Relaxed structures: Sc5Ni4Zn

Films of Sc5Ni4Zn with (110) faces were cut to different thicknesses. Each has the bulk's composition, and bare surfaces. The in-plane lattice was held at the bulk's, and all atoms relaxed.

Sc5Ni4Zn (P4/mmm), relaxed in PBEsol:
{"group": "P4/mmm", "cell": {"a": 3.153, "c": 15.86}, "sites": [["Ni", "2h", 0.5, 0.5, 0.0975], ["Ni", "2h", 0.5, 0.5, 0.294], ["Sc", "1a", 0, 0, 0], ["Sc", "2g", 0, 0, 0.1951], ["Sc", "2g", 0, 0, 0.389], ["Zn", "1d", 0.5, 0.5, 0.5]]}

The (110) surface of Sc5Ni4Zn (P4/mmm), 4.5 Å film, relaxed in r2SCAN:
20
Lattice="15.9876 0 0 0 4.4946 0 0 0 15.2297" pbc="T T F"
Sc 0 2.247 6.443
Sc 6.253 2.247 6.386
Sc 9.734 2.247 6.386
Sc 3.144 2.247 6.464
Sc 12.844 2.247 6.464
Zn 7.994 0 6.677
Ni 1.564 0 6.865
Ni 4.795 0 6.867
Ni 11.192 0 6.867
Ni 14.424 0 6.865
Ni 1.564 2.247 8.365
Ni 4.795 2.247 8.363
Ni 11.192 2.247 8.363
Ni 14.424 2.247 8.365
Zn 7.994 2.247 8.553
Sc 0 0 8.787
Sc 3.144 0 8.766
Sc 6.253 0 8.844
Sc 9.734 0 8.844
Sc 12.844 0 8.766

The (110) surface of Sc5Ni4Zn (P4/mmm), 4.5 Å film, relaxed in PBEsol:
20
Lattice="15.8605 0 0 0 4.4585 0 0 0 15.2297" pbc="T T F"
Sc 0 2.229 6.446
Sc 6.196 2.229 6.391
Sc 9.664 2.229 6.391
Sc 3.116 2.229 6.464
Sc 12.745 2.229 6.464
Zn 7.93 0 6.704
Ni 1.553 0 6.869
Ni 4.753 0 6.869
Ni 11.107 0 6.869
Ni 14.307 0 6.869
Ni 1.553 2.229 8.361
Ni 4.753 2.229 8.361
Ni 11.107 2.229 8.361
Ni 14.307 2.229 8.361
Zn 7.93 2.229 8.526
Sc 0 0 8.784
Sc 3.116 0 8.765
Sc 6.196 0 8.839
Sc 9.664 0 8.839
Sc 12.745 0 8.765

The (110) surface of Sc5Ni4Zn (P4/mmm), 6.7 Å film, relaxed in r2SCAN:
30
Lattice="15.9876 0 0 0 4.4946 0 0 0 17.4594" pbc="T T F"
Sc 6.224 2.247 6.417
Sc 9.764 2.247 6.417
Zn 7.994 0 6.511
Sc 0 2.247 6.497
Sc 3.122 2.247 6.495
Sc 12.866 2.247 6.495
Ni 1.561 0 6.746
Ni 4.728 0 6.739
Ni 11.26 0 6.739
Ni 14.426 0 6.746
Sc 0 0 8.73
Sc 3.146 0 8.73
Sc 6.25 0 8.73
Sc 9.738 0 8.73
Sc 12.842 0 8.73
Ni 1.575 2.247 8.73
Ni 4.778 2.247 8.73
Zn 7.994 2.247 8.73
Ni 11.21 2.247 8.73
Ni 14.412 2.247 8.73
Ni 1.561 0 10.714
Ni 4.728 0 10.72
Ni 11.26 0 10.72
Ni 14.426 0 10.714
Zn 7.994 0 10.949
Sc 0 2.247 10.962
Sc 3.122 2.247 10.964
Sc 6.224 2.247 11.042
Sc 9.764 2.247 11.042
Sc 12.866 2.247 10.964

The (110) surface of Sc5Ni4Zn (P4/mmm), 6.7 Å film, relaxed in PBEsol:
30
Lattice="15.8605 0 0 0 4.4585 0 0 0 17.4594" pbc="T T F"
Sc 6.172 2.229 6.439
Sc 9.689 2.229 6.439
Zn 7.93 0 6.541
Sc 0 2.229 6.516
Sc 3.095 2.229 6.514
Sc 12.766 2.229 6.514
Ni 4.691 0 6.748
Ni 11.17 0 6.748
Ni 1.551 0 6.755
Ni 14.31 0 6.755
Sc 0 0 8.73
Sc 3.121 0 8.73
Sc 6.203 0 8.73
Sc 9.657 0 8.73
Sc 12.739 0 8.73
Ni 1.564 2.229 8.73
Ni 4.743 2.229 8.73
Zn 7.93 2.229 8.73
Ni 11.118 2.229 8.73
Ni 14.296 2.229 8.73
Ni 1.551 0 10.705
Ni 4.691 0 10.712
Ni 11.17 0 10.712
Ni 14.31 0 10.705
Zn 7.93 0 10.919
Sc 0 2.229 10.944
Sc 3.095 2.229 10.946
Sc 12.766 2.229 10.946
Sc 6.172 2.229 11.02
Sc 9.689 2.229 11.02

The (110) surface of Sc5Ni4Zn (P4/mmm), 8.9 Å film, relaxed in r2SCAN:
40
Lattice="15.9876 0 0 0 4.4946 0 0 0 19.6891" pbc="T T F"
Sc 6.233 2.247 6.326
Sc 9.755 2.247 6.326
Zn 7.994 0 6.509
Sc 0 2.247 6.516
Sc 3.127 2.247 6.491
Sc 12.861 2.247 6.491
Ni 1.567 0 6.823
Ni 4.729 0 6.762
Ni 11.258 0 6.762
Ni 14.421 0 6.823
Ni 4.803 2.247 8.539
Zn 7.994 2.247 8.51
Ni 11.184 2.247 8.539
Ni 1.601 2.247 8.635
Ni 14.386 2.247 8.635
Sc 6.269 0 8.733
Sc 9.719 0 8.733
Sc 0 0 8.786
Sc 3.177 0 8.776
Sc 12.811 0 8.776
Sc 0 2.247 10.903
Sc 3.177 2.247 10.913
Sc 12.811 2.247 10.913
Sc 6.269 2.247 10.956
Sc 9.719 2.247 10.956
Ni 1.601 0 11.054
Ni 4.803 0 11.15
Ni 11.184 0 11.15
Ni 14.386 0 11.054
Zn 7.994 0 11.179
Ni 1.567 2.247 12.866
Ni 4.729 2.247 12.927
Ni 11.258 2.247 12.927
Ni 14.421 2.247 12.866
Sc 0 0 13.174
Sc 3.127 0 13.198
Sc 12.861 0 13.198
Zn 7.994 2.247 13.18
Sc 6.233 0 13.363
Sc 9.755 0 13.363

The (110) surface of Sc5Ni4Zn (P4/mmm), 8.9 Å film, relaxed in PBEsol:
40
Lattice="15.8605 0 0 0 4.4585 0 0 0 19.6891" pbc="T T F"
Sc 6.181 2.229 6.355
Sc 9.679 2.229 6.355
Sc 0 2.229 6.531
Sc 3.099 2.229 6.505
Sc 12.762 2.229 6.505
Zn 7.93 0 6.555
Ni 1.553 0 6.841
Ni 4.691 0 6.782
Ni 11.169 0 6.782
Ni 14.307 0 6.841
Ni 4.763 2.229 8.525
Zn 7.93 2.229 8.529
Ni 11.098 2.229 8.525
Ni 1.586 2.229 8.622
Ni 14.275 2.229 8.622
Sc 6.211 0 8.749
Sc 9.65 0 8.749
Sc 0 0 8.798
Sc 3.146 0 8.787
Sc 12.715 0 8.787
Sc 0 2.229 10.892
Sc 3.146 2.229 10.902
Sc 6.211 2.229 10.94
Sc 9.65 2.229 10.94
Sc 12.715 2.229 10.902
Ni 1.586 0 11.067
Ni 14.275 0 11.067
Ni 4.763 0 11.165
Zn 7.93 0 11.16
Ni 11.098 0 11.165
Ni 1.553 2.229 12.848
Ni 14.307 2.229 12.848
Ni 4.691 2.229 12.907
Ni 11.169 2.229 12.907
Zn 7.93 2.229 13.134
Sc 0 0 13.158
Sc 3.099 0 13.185
Sc 12.762 0 13.185
Sc 6.181 0 13.334
Sc 9.679 0 13.334
